Trigonal Ba3ZrSn2O9 from first principles

This crystal was built from Pb3ZrTi2O9 (P-3m1; itself made from PbTiO3 by substitution) by replacing Ti by Sn, then replacing Pb by Sr, then replacing Sr by Ba.

We optimised the atoms and lattice with plane-wave PBE, keeping the symmetry. We then ran the hybrid PBE0 on the result. For comparison we relaxed it with the machine-learned potential SevenNet-l3i5.

Computing times, on virtual CPUs of a shared Intel Xeon (Granite Rapids) server
Method | k-points | One run
PBE | 5×5×4 | 31 s on 1 CPU
r2SCAN | 5×5×4 | 60 s on 1 CPU
PBE0 | 3×3×2 | 99 s on 2 CPUs
SevenNet-l3i5 | n/a | 1 s on 1 CPU
One run is the wall time to compute the 15-atom cell from scratch, at fixed geometry with those k-points, plus any analysis of its bands, orbitals and charges, which differs between methods.

The crystal is trigonal (P-3m1). Its primitive cell in extended XYZ format, in Å:
15
Lattice="5.9265 0 0 -2.9633 5.1325 0 0 0 7.2606" pbc="T T T"
O 1.478 4.275 2.415
O 0 1.715 2.415
O 4.441 0.857 4.846
O -1.482 2.566 0
O 2.963 0 0
O -1.478 4.275 2.415
O 1.485 0.857 4.846
O 2.963 3.418 4.846
O 1.482 2.566 0
Sn 0 3.422 1.215
Sn 2.963 1.711 6.045
Zr 0 0 3.63
Ba 2.963 1.711 2.39
Ba 0 0 0
Ba 0 3.422 4.871

Zr has 6 O at 2.10 Å; Sn has 6 O at 2.09 to 2.10 Å.

Property | PBE | PBE0 | SevenNet-l3i5
Band gap (eV) | 2.49 | 4.84 | n/a
Formation energy (eV/atom) | −2.559 | n/a | −2.552
Volume per atom (Å³) | 14.72 | n/a | 14.89
Bulk modulus (GPa) | 140 | n/a | 145
Harmonic-mean electron mass (m_e) | 0.317 | n/a | n/a
Shear modulus (GPa) | 88 | n/a | 89

In PBE the gap is indirect; the valence edge is mainly O p.

At 0 K, PBE finds no imaginary vibration at the zone centre.